Crystal record: Ca3Ag6Sn5Si (Fmm2)

Ca3Ag6Sn5Si was derived from CaAg2Si2 (I4/mmm) by replacing 83.3% of the Si by Sn in an ordered pattern.

Method
Our DFT code relaxed the cell in r2SCAN, with our DFT code's soft PAW datasets, plane waves to 500 eV, Gaussian smearing of 0.1 eV. A copy was also relaxed with PBEsol (our DFT code) and the machine-learned potential PET-MAD-S 1.6.

Computing times, on virtual CPUs of a shared AMD EPYC server
Method | k-points | One run
r2SCAN (our DFT code) | 7×7×7 | 2.8 min on 4 CPUs
r2SCAN (VASP) | 7×7×7 | not given
PBEsol (our DFT code) | 7×7×7 | 3 min on 2 CPUs
r2SCAN (our DFT code, second run) | 7×7×7 | 2.8 min on 2 CPUs
HISS (our DFT code) | 7×7×7 | 2.4 min on 16 CPUs
HSE06 (our DFT code) | 7×7×7 | 2.7 min on 16 CPUs
PET-MAD-S 1.6 | n/a | under 1 s on 1 CPU
One run is the wall time to compute the 15-atom cell from scratch, at fixed geometry with those k-points, plus any analysis of its bands, orbitals and charges, which differs between methods.

The density of states is a broadened average over interpolated bands, and can be 20% or more from the value at the Fermi level itself.

Structure
The crystal is orthorhombic (Fmm2). Its primitive cell in POSCAR format:
Ca3Ag6Sn5Si
1.0
0 4.5053 -4.5053
5.7817 -2.2527 2.2527
0 -9.0571 -4.5517
Sn Si Ca Ag
5 1 3 6
Direct
0.2807 0.2335 0.3278
0.6105 0.221 0
0.9529 0.2335 0.6722
0.0421 0.7563 0.3279
0.7142 0.7563 0.6721
0.3894 0.7788 0
0.9934 0.9868 0
0.3288 0.9881 0.6696
0.6593 0.9881 0.3304
0.2471 0.4942 0.5
0.5679 0.5173 0.1514
0.9494 0.5173 0.8486
0.1008 0.5173 0.1514
0.4165 0.5173 0.8486
0.7471 0.4942 0.5

Stability
At 0 K, PET-MAD-S 1.6 finds no imaginary vibration in a supercell of 60 atoms. Its r2SCAN energy of mixing from CaAg2Si2 and CaAg2Sn2 in the I4/mmm structure is +11 meV/atom.

Properties
Formation energy (eV/atom): r2SCAN gives −0.291, PBEsol gives −0.321, PET-MAD-S 1.6 gives −0.292
Volume per atom (Å³): r2SCAN gives 23.63, PBEsol gives 22.99, PET-MAD-S 1.6 gives 23.63
Bulk modulus (GPa): PET-MAD-S 1.6 gives 59
Density of states within 0.4 eV of E_F (states/eV per atom): r2SCAN gives 0.33, PBEsol gives 0.34

It has no band gap in r2SCAN. It has none in HISS or HSE06 either.